ZrTi2S2Se4 (C2/m)

This crystal was derived from ZrSn2S2Se4 (C2/m; itself made from SnSe2 by substitution) by replacing Sn by Ti.

Method
Our DFT code relaxed the cell in r2SCAN+rVV10, with our DFT code's soft PAW datasets, plane waves to 500 eV, Gaussian smearing of 0.1 eV. That geometry also served for the hybrid HSE06 (our DFT code) and BEEF-vdW (VASP). A copy was also relaxed with rVV10 (our DFT code).

Computing times, on virtual CPUs of a shared AMD EPYC server
Method | k-points | One run
r2SCAN+rVV10 (our DFT code) | 9×9×4 | 73 s on 2 CPUs
rVV10 (our DFT code) | 9×9×4 | 71 s on 1 CPU
BEEF-vdW (VASP) | 9×9×4 | not given
r2SCAN+rVV10 (our DFT code, second run) | 9×9×4 | 76 s on 1 CPU
HSE06 (our DFT code) | 9×9×4 | 2.8 min on 12 CPUs
PBEsol+DMFT (w2dynamics) | 10×10×4 | not given
One run is the wall time to compute the 9-atom cell from scratch, at fixed geometry with those k-points, plus any analysis of its bands, orbitals and charges, which differs between methods. DMFT's k-points and times are for primitive cells, which can have fewer atoms, and one run covers its bands and all the iterations of its loop.

The formation energy's elemental references include the S8 molecule. BEEF-vdW is a GGA with nonlocal correlation for dispersion forces, fitted with surface chemistry in mind. BEEF-vdW typically makes a semiconductor's gap 0.9 eV too narrow. The density of states is a broadened average over interpolated bands, and can be 20% or more from the value at the Fermi level itself.

Structure
data_ZrTi2S2Se4
_symmetry_space_group_name_H-M 'C2/m'
_symmetry_Int_Tables_number 12
_cell_length_a 13.665
_cell_length_b 3.59
_cell_length_c 8.589
_cell_angle_alpha 90
_cell_angle_beta 106.79
_cell_angle_gamma 90
loop_
_atom_site_label
_atom_site_fract_x
_atom_site_fract_y
_atom_site_fract_z
S1 0.1477 0 0.0188
Se1 0.5234 0 0.2846
Se2 0.2016 0 0.645
Zr1 0 0 0.5
Ti1 0.3271 0 0.157

Properties
Property | r2SCAN+rVV10 | HSE06 | rVV10 | BEEF-vdW
Band gap (eV) | 0.03 | 0.42 | 0.00 | 0.00
Formation energy (eV/atom) | −1.477 | n/a | −1.265 | n/a
Volume per atom (Å³) | 22.41 | n/a | 22.78 | n/a
Density of states at E_F (states/eV per atom) | n/a | n/a | 0.20 | 0.16
Highest phonon at Γ (cm⁻¹) | 347 | n/a | 326 | n/a

Dynamical mean-field theory (PBEsol+DMFT in w2dynamics; U = 3.7 eV and J = 0.57 eV on Ti d; a static U of 3 eV on S p and 3 eV on Se p) describes the paramagnet at 600 K. Such results depend on U and J, and some true Mott insulators stay metals. The paramagnet is a Fermi liquid. It has a mass enhancement of 1.1 and no large unscreened d moment.

Stability
At 0 K, r2SCAN+rVV10 finds no imaginary vibration at the zone centre.